Relaxed structures: SnGeSe4

One point defect at a time was put into strained SnGeSe4: Ge vacancy; Sn vacancy. The perfect cell has 30 atoms. Its lattice was held, and the atoms relaxed.

SnGeSe4 (I-4), under +0.8% of biaxial strain in the (001) plane, relaxed in PBEsol (GPAW):
{"group": "I-4", "cell": {"a": 5.872, "c": 9.995}, "sites": [["Ge", "2d", 0, 0.5, 0.75], ["Se", "8g", 0.2272, 0.2391, 0.6274], ["Sn", "2a", 0, 0, 0]]}

SnGeSe4 (I-4), under +0.8% of biaxial strain in the (001) plane, relaxed in PBE+D3 (VASP):
{"group": "I-4", "cell": {"a": 5.872, "c": 10.281}, "sites": [["Ge", "2d", 0, 0.5, 0.75], ["Se", "8g", 0.2292, 0.2382, 0.6282], ["Sn", "2a", 0, 0, 0]]}

SnGeSe4 (I-4), under +0.8% of biaxial strain in the (001) plane, relaxed in PBEsol+D3 (SIESTA):
{"group": "I-4", "cell": {"a": 5.872, "c": 9.733}, "sites": [["Ge", "2d", 0, 0.5, 0.75], ["Se", "8g", 0.2257, 0.2283, 0.6263], ["Sn", "2a", 0, 0, 0]]}

A neutral Ge vacancy in SnGeSe4 (I-4), under +0.8% of biaxial strain in the (001) plane, 30-atom cell, relaxed in PBEsol (GPAW):
{"group": "I-4", "cell": {"a": 13.129, "c": 9.995}, "sites": [["Ge", "8g", 0.1091, 0.1895, 0.2587], ["Se", "8g", 0.0127, 0.4106, 0.6039], ["Se", "8g", 0.0365, 0.8359, 0.847], ["Se", "8g", 0.047, 0.84, 0.3708], ["Se", "8g", 0.0779, 0.3397, 0.1375], ["Se", "8g", 0.239, 0.7529, 0.6001], ["Sn", "2b", 0, 0, 0.5], ["Sn", "8g", 0.0881, 0.6908, 0.0073]]}

A neutral Ge vacancy in SnGeSe4 (I-4), under +0.8% of biaxial strain in the (001) plane, 30-atom cell, relaxed in PBE+D3 (VASP):
{"group": "I-4", "cell": {"a": 13.129, "c": 10.281}, "sites": [["Ge", "8g", 0.1083, 0.1902, 0.258], ["Se", "8g", 0.0147, 0.41, 0.6055], ["Se", "8g", 0.0371, 0.8406, 0.8525], ["Se", "8g", 0.0473, 0.8395, 0.3724], ["Se", "8g", 0.0748, 0.3412, 0.1397], ["Se", "8g", 0.2391, 0.7506, 0.6059], ["Sn", "2b", 0, 0, 0.5], ["Sn", "8g", 0.089, 0.6929, 0.007]]}

A neutral Ge vacancy in SnGeSe4 (I-4), under +0.8% of biaxial strain in the (001) plane, 30-atom cell, relaxed in PBEsol+D3 (SIESTA):
{"group": "I-4", "cell": {"a": 13.129, "c": 9.733}, "sites": [["Ge", "8g", 0.1094, 0.1867, 0.2591], ["Se", "8g", 0.0116, 0.4079, 0.6051], ["Se", "8g", 0.0304, 0.839, 0.8497], ["Se", "8g", 0.0502, 0.8363, 0.3733], ["Se", "8g", 0.0791, 0.3425, 0.1421], ["Se", "8g", 0.2343, 0.7484, 0.5976], ["Sn", "2b", 0, 0, 0.5], ["Sn", "8g", 0.0895, 0.6915, 0.0092]]}

A neutral Sn vacancy in SnGeSe4 (I-4), under +0.8% of biaxial strain in the (001) plane, 30-atom cell, relaxed in PBEsol (GPAW):
{"group": "C2", "cell": {"a": 18.567, "b": 9.995, "c": 13.129, "beta": 135.0}, "sites": [["Ge", "2b", 0, 0.7548, 0.5], ["Ge", "4c", 0.119, 0.2208, 0.2985], ["Ge", "4c", 0.1857, 0.7897, 0.0892], ["Se", "4c", 0.0336, 0.017, 0.1587], ["Se", "4c", 0.039, 0.3276, 0.3613], ["Se", "4c", 0.0437, 0.6447, 0.9155], ["Se", "4c", 0.0473, 0.8829, 0.4007], ["Se", "4c", 0.1422, 0.6232, 0.6934], ["Se", "4c", 0.1427, 0.3643, 0.1799], ["Se", "4c", 0.1625, 0.1694, 0.7127], ["Se", "4c", 0.1762, 0.8911, 0.2482], ["Se", "4c", 0.2195, 0.9065, 0.9677], ["Se", "4c", 0.2232, 0.6394, 0.4782], ["Sn", "4c", 0.1014, 0.503, 0.82], ["Sn", "4c", 0.2099, 0.0127, 0.6115]]}

A neutral Sn vacancy in SnGeSe4 (I-4), under +0.8% of biaxial strain in the (001) plane, 30-atom cell, relaxed in PBE+D3 (VASP):
{"group": "C2", "cell": {"a": 18.567, "b": 10.281, "c": 13.129, "beta": 135.0}, "sites": [["Ge", "2b", 0, 0.7542, 0.5], ["Ge", "4c", 0.1214, 0.2225, 0.3013], ["Ge", "4c", 0.1872, 0.7883, 0.092], ["Se", "4c", 0.0332, 0.0237, 0.1584], ["Se", "4c", 0.0423, 0.3331, 0.3649], ["Se", "4c", 0.0439, 0.6458, 0.9154], ["Se", "4c", 0.0463, 0.8839, 0.4], ["Se", "4c", 0.1426, 0.6225, 0.6932], ["Se", "4c", 0.1454, 0.3603, 0.18], ["Se", "4c", 0.161, 0.1654, 0.7127], ["Se", "4c", 0.1729, 0.8919, 0.2476], ["Se", "4c", 0.221, 0.6378, 0.4736], ["Se", "4c", 0.2218, 0.9027, 0.9697], ["Sn", "4c", 0.1002, 0.5037, 0.8187], ["Sn", "4c", 0.2096, 0.0109, 0.6131]]}

A neutral Sn vacancy in SnGeSe4 (I-4), under +0.8% of biaxial strain in the (001) plane, 30-atom cell, relaxed in PBEsol+D3 (SIESTA):
{"group": "C2", "cell": {"a": 18.567, "b": 9.733, "c": 13.129, "beta": 135.0}, "sites": [["Ge", "2b", 0, 0.7541, 0.5], ["Ge", "4c", 0.117, 0.2223, 0.2986], ["Ge", "4c", 0.1832, 0.7904, 0.0849], ["Se", "4c", 0.0284, 0.0136, 0.1547], ["Se", "4c", 0.0387, 0.6413, 0.9116], ["Se", "4c", 0.0434, 0.3328, 0.3725], ["Se", "4c", 0.0445, 0.8843, 0.3946], ["Se", "4c", 0.1377, 0.3644, 0.1718], ["Se", "4c", 0.1469, 0.6205, 0.6925], ["Se", "4c", 0.1607, 0.1679, 0.7156], ["Se", "4c", 0.1781, 0.8922, 0.2502], ["Se", "4c", 0.2155, 0.9089, 0.9582], ["Se", "4c", 0.2209, 0.6383, 0.4786], ["Sn", "4c", 0.1036, 0.5038, 0.8203], ["Sn", "4c", 0.2108, 0.0119, 0.6133]]}
